Relaxed structures: AuAg6In2

In AuAg6In2, a fraction x of the Ag atoms was replaced by Cu. Every composition used one cell of 9 atoms with 6 of these sites, and the atoms and the lattice relaxed.

AuAg6In2 (C2/m), relaxed in PBEsol (our DFT code):
{"group": "C2/m", "cell": {"a": 9.373, "b": 4.099, "c": 8.827, "beta": 110.52}, "sites": [["Ag", "4i", 0.0064, 0, 0.6655], ["Ag", "4i", 0.1651, 0.5, 0.5515], ["Ag", "4i", 0.1693, 0.5, 0.8887], ["Au", "2a", 0, 0, 0], ["In", "4i", 0.1626, 0.5, 0.2235]]}

AuAg6In2 (C2/m), relaxed in GAM (VASP):
{"group": "C2/m", "cell": {"a": 9.691, "b": 4.295, "c": 9.145, "beta": 109.53}, "sites": [["Ag", "4i", 0.0032, 0, 0.6658], ["Ag", "4i", 0.1656, 0.5, 0.5538], ["Ag", "4i", 0.1687, 0.5, 0.8888], ["Au", "2a", 0, 0, 0], ["In", "4i", 0.163, 0.5, 0.2218]]}

AuAg6In2 (C2/m), relaxed in r2SCAN+SOC (our DFT code):
{"group": "C2/m", "cell": {"a": 9.474, "b": 4.14, "c": 8.931, "beta": 110.65}, "sites": [["Ag", "4i", 0.0087, 0, 0.6657], ["Ag", "4i", 0.1656, 0.5, 0.5508], ["Ag", "4i", 0.1712, 0.5, 0.888], ["Au", "2a", 0, 0, 0], ["In", "4i", 0.1592, 0.5, 0.2213]]}

AuAg6In2 (C2/m), relaxed in HSE06 (our DFT code):
{"group": "C2/m", "cell": {"a": 9.53, "b": 4.162, "c": 8.984, "beta": 110.54}, "sites": [["Ag", "4i", 0.0086, 0, 0.6664], ["Ag", "4i", 0.1658, 0.5, 0.5512], ["Ag", "4i", 0.1711, 0.5, 0.8888], ["Au", "2a", 0, 0, 0], ["In", "4i", 0.1592, 0.5, 0.2214]]}

AuAg6In2 (C2/m), relaxed in LDA (SIESTA):
{"group": "C2/m", "cell": {"a": 9.278, "b": 4.076, "c": 8.718, "beta": 110.46}, "sites": [["Ag", "4i", 0.0045, 0, 0.6646], ["Ag", "4i", 0.1643, 0.5, 0.5523], ["Ag", "4i", 0.1685, 0.5, 0.8885], ["Au", "2a", 0, 0, 0], ["In", "4i", 0.1641, 0.5, 0.2242]]}

AuCu2Ag4In2 (Cm), relaxed in PBEsol (our DFT code):
{"group": "Cm", "cell": {"a": 9.132, "b": 4.0, "c": 8.641, "beta": 109.78}, "sites": [["Ag", "2a", 0.1641, 0.5, 0.5557], ["Ag", "2a", 0.1698, 0.5, 0.8889], ["Ag", "2a", 0.3384, 0, 0.4519], ["Ag", "2a", 0.4892, 0.5, 0.3314], ["Au", "2a", 0.0019, 0, 0.9997], ["Cu", "2a", 0.0064, 0, 0.6665], ["Cu", "2a", 0.3314, 0, 0.1085], ["In", "2a", 0.1626, 0.5, 0.2212], ["In", "2a", 0.3362, 0, 0.7763]]}

AuCu2Ag4In2 (Cm), relaxed in LDA (SIESTA):
{"group": "Cm", "cell": {"a": 9.03, "b": 3.982, "c": 8.527, "beta": 109.56}, "sites": [["Ag", "2a", 0.1643, 0.5, 0.5564], ["Ag", "2a", 0.1689, 0.5, 0.8886], ["Ag", "2a", 0.3392, 0, 0.4506], ["Ag", "2a", 0.4917, 0.5, 0.3334], ["Au", "2a", 0.0012, 0, 0.9996], ["Cu", "2a", 0.0038, 0, 0.6644], ["Cu", "2a", 0.332, 0, 0.1096], ["In", "2a", 0.1639, 0.5, 0.2217], ["In", "2a", 0.335, 0, 0.7758]]}

AuCu4Ag2In2 (C2/m), relaxed in PBEsol (our DFT code):
{"group": "C2/m", "cell": {"a": 9.324, "b": 3.529, "c": 8.811, "beta": 108.12}, "sites": [["Ag", "4i", 0.0104, 0, 0.6634], ["Au", "2a", 0, 0, 0], ["Cu", "4i", 0.1686, 0.5, 0.5404], ["Cu", "4i", 0.1723, 0.5, 0.9033], ["In", "4i", 0.178, 0.5, 0.2309]]}

AuCu4Ag2In2 (C2/m), relaxed in GAM (VASP):
{"group": "C2/m", "cell": {"a": 9.76, "b": 3.583, "c": 9.186, "beta": 107.97}, "sites": [["Ag", "4i", 0.009, 0, 0.6641], ["Au", "2a", 0, 0, 0], ["Cu", "4i", 0.169, 0.5, 0.5439], ["Cu", "4i", 0.1705, 0.5, 0.8998], ["In", "4i", 0.1771, 0.5, 0.229]]}

AuCu4Ag2In2 (C2/m), relaxed in r2SCAN+SOC (our DFT code):
{"group": "C2/m", "cell": {"a": 9.406, "b": 3.541, "c": 8.882, "beta": 108.11}, "sites": [["Ag", "4i", 0.0111, 0, 0.663], ["Au", "2a", 0, 0, 0], ["Cu", "4i", 0.17, 0.5, 0.5402], ["Cu", "4i", 0.1723, 0.5, 0.9044], ["In", "4i", 0.1776, 0.5, 0.2301]]}

AuCu4Ag2In2 (C2/m), relaxed in HSE06 (our DFT code):
{"group": "C2/m", "cell": {"a": 9.514, "b": 3.554, "c": 8.978, "beta": 108.14}, "sites": [["Ag", "4i", 0.0118, 0, 0.664], ["Au", "2a", 0, 0, 0], ["Cu", "4i", 0.1693, 0.5, 0.5407], ["Cu", "4i", 0.1714, 0.5, 0.9031], ["In", "4i", 0.1766, 0.5, 0.2294]]}

AuCu4Ag2In2 (C2/m), relaxed in LDA (SIESTA):
{"group": "C2/m", "cell": {"a": 9.278, "b": 3.464, "c": 8.774, "beta": 108.0}, "sites": [["Ag", "4i", 0.0101, 0, 0.6628], ["Au", "2a", 0, 0, 0], ["Cu", "4i", 0.1668, 0.5, 0.5404], ["Cu", "4i", 0.1722, 0.5, 0.9026], ["In", "4i", 0.1788, 0.5, 0.2322]]}

AuCu5AgIn2 (Cm), relaxed in PBEsol (our DFT code):
{"group": "Cm", "cell": {"a": 8.362, "b": 3.972, "c": 8.188, "beta": 104.34}, "sites": [["Ag", "2a", 0.3423, 0, 0.4454], ["Au", "2a", 0.4982, 0.5, 0.9995], ["Cu", "2a", 0.0028, 0, 0.6572], ["Cu", "2a", 0.0049, 0, 0.3443], ["Cu", "2a", 0.1611, 0.5, 0.8815], ["Cu", "2a", 0.1642, 0.5, 0.5617], ["Cu", "2a", 0.3319, 0, 0.1094], ["In", "2a", 0.1681, 0.5, 0.2268], ["In", "2a", 0.3265, 0, 0.7742]]}

AuCu6In2 (C2/m), relaxed in PBEsol (our DFT code):
{"group": "C2/m", "cell": {"a": 8.53, "b": 3.832, "c": 8.129, "beta": 107.87}, "sites": [["Au", "2a", 0, 0, 0], ["Cu", "4i", 0.0085, 0, 0.3491], ["Cu", "4i", 0.1533, 0.5, 0.5518], ["Cu", "4i", 0.1597, 0.5, 0.8804], ["In", "4i", 0.1806, 0.5, 0.2366]]}

AuCu6In2 (C2/m), relaxed in HSE06 (our DFT code):
{"group": "C2/m", "cell": {"a": 8.65, "b": 3.902, "c": 8.252, "beta": 107.91}, "sites": [["Au", "2a", 0, 0, 0], ["Cu", "4i", 0.0061, 0, 0.3474], ["Cu", "4i", 0.1547, 0.5, 0.552], ["Cu", "4i", 0.1617, 0.5, 0.8818], ["In", "4i", 0.1777, 0.5, 0.2354]]}

AuCu6In2 (C2/m), relaxed in LDA (SIESTA):
{"group": "C2/m", "cell": {"a": 8.164, "b": 3.95, "c": 7.893, "beta": 105.34}, "sites": [["Au", "2a", 0, 0, 0], ["Cu", "4i", 0.0158, 0, 0.3527], ["Cu", "4i", 0.1529, 0.5, 0.5571], ["Cu", "4i", 0.1585, 0.5, 0.8811], ["In", "4i", 0.1827, 0.5, 0.236]]}
